Ca3Al3Sn2NbO14 (P321)

Ca3Al3Sn2NbO14 was built from Ca3Al3Si2NbO14 (P321) by replacing Si by Sn.

We optimised the atoms and lattice with plane-wave r2SCAN in VASP, keeping the symmetry. We then ran the hybrid HSE06 (VASP) on the result. For comparison we relaxed it with PBEsol (VASP).

Computing times, on virtual CPUs of a shared Intel Xeon server
Method | k-points | One run
r2SCAN (VASP) | 3×3×4 | 4.8 min on 2 CPUs
PBEsol (VASP) | 3×3×4 | 4.2 min on 1 CPU
revTPSS (VASP) | 3×3×4 | 3.7 min on 8 CPUs
TASK (VASP) | 3×3×4 | 27 min on 2 CPUs
DD-RSH-CAM (VASP) | 2×2×2 | 6.9 min on 12 CPUs
HSE06 (VASP) | 2×2×3 | 9.1 min on 16 CPUs
One run is the wall time to compute the 23-atom cell from scratch, at fixed geometry with those k-points, plus any analysis of its bands, orbitals and charges, which differs between methods. One run of DD-RSH-CAM (VASP) leaves out the run for its permittivity. Semilocal runs correct the energies, forces and stresses of HSE06 (VASP) for a coarse k-mesh, and a single run's time leaves them out.

A machine-learned potential finds that this structure, once disturbed, distorts and gains at least 5 meV per atom. The HSE06 k-mesh is coarse, which can put its gap about 0.05 eV off.

Property | Method and value
Band gap (eV) | r2SCAN gives 3.69, HSE06 gives 4.78, PBEsol gives 3.01
Formation energy (eV/atom) | r2SCAN gives −2.833, PBEsol gives −2.650
Volume per atom (Å³) | r2SCAN gives 12.79, PBEsol gives 12.64
Harmonic-mean electron mass (m_e) | r2SCAN gives 0.551, HSE06 gives 0.529, PBEsol gives 0.510

In r2SCAN the valence edge is mainly O p; the conduction edge is mainly O p, Sn s and O s. The hybrid DD-RSH-CAM in the program VASP disagrees on the band gap, giving 6.40 eV.

At 0 K, r2SCAN finds almost no stiffness against one strain.

The crystal is trigonal (P321). Its primitive cell in extended XYZ format, in Å:
23
Lattice="8.2011 0 0 -4.1006 7.1024 0 0 0 5.0516" pbc="T T T"
O 0 4.735 4.305
O 4.101 2.367 0.746
O -0.273 1.539 3.802
O 2.904 6.097 3.802
O -2.631 6.569 3.802
O 1.469 0.534 1.249
O 3.828 5.563 1.249
O 7.004 1.006 1.249
O -1.749 4.879 1.526
O 0.75 3.148 1.526
O 0.999 6.178 1.526
O 5.1 0.925 3.526
O 2.352 2.224 3.526
O 4.85 3.954 3.526
Al 6.25 0 2.526
Al -3.125 5.413 2.526
Al 0.975 1.689 2.526
Sn 0 4.735 2.386
Sn 4.101 2.367 2.665
Ca 3.458 0 0
Ca -1.729 2.995 0
Ca 2.372 4.108 0
Nb 0 0 0